Relaxed structures: GaAl2As3

Biaxial strain was applied to GaAl2As3 in the (001) plane. Positive strain is tensile. The atoms and the rest of the lattice relaxed, so that the only stress is the imposed one.

GaAl2As3 (I-4m2), relaxed in PBE (VASP):
{"group": "I-4m2", "cell": {"a": 4.062, "c": 17.175}, "sites": [["Al", "4e", 0, 0, 0.3332], ["As", "2d", 0, 0.5, 0.75], ["As", "4f", 0, 0.5, 0.0839], ["Ga", "2a", 0, 0, 0]]}

GaAl2As3 (I-4m2), -2% biaxial strain in the (001) plane, relaxed in PBE (VASP):
{"group": "I-4m2", "cell": {"a": 3.981, "c": 17.484}, "sites": [["Al", "4e", 0, 0, 0.3333], ["As", "2d", 0, 0.5, 0.75], ["As", "4f", 0, 0.5, 0.0837], ["Ga", "2a", 0, 0, 0]]}

GaAl2As3 (I-4m2), -1% biaxial strain in the (001) plane, relaxed in PBE (VASP):
{"group": "I-4m2", "cell": {"a": 4.021, "c": 17.331}, "sites": [["Al", "4e", 0, 0, 0.3333], ["As", "2d", 0, 0.5, 0.75], ["As", "4f", 0, 0.5, 0.0838], ["Ga", "2a", 0, 0, 0]]}

GaAl2As3 (I-4m2), +1% biaxial strain in the (001) plane, relaxed in PBE (VASP):
{"group": "I-4m2", "cell": {"a": 4.103, "c": 17.016}, "sites": [["Al", "4e", 0, 0, 0.3332], ["As", "2d", 0, 0.5, 0.75], ["As", "4f", 0, 0.5, 0.084], ["Ga", "2a", 0, 0, 0]]}

GaAl2As3 (I-4m2), +2% biaxial strain in the (001) plane, relaxed in PBE (VASP):
{"group": "I-4m2", "cell": {"a": 4.143, "c": 16.854}, "sites": [["Al", "4e", 0, 0, 0.3331], ["As", "2d", 0, 0.5, 0.75], ["As", "4f", 0, 0.5, 0.0842], ["Ga", "2a", 0, 0, 0]]}

GaAl2As3 (I-4m2), +2% biaxial strain in the (001) plane, other dimensions held, relaxed in PBE (VASP):
{"group": "I-4m2", "cell": {"a": 4.143, "c": 17.175}, "sites": [["Al", "4e", 0, 0, 0.3331], ["As", "2d", 0, 0.5, 0.75], ["As", "4f", 0, 0.5, 0.0841], ["Ga", "2a", 0, 0, 0]]}
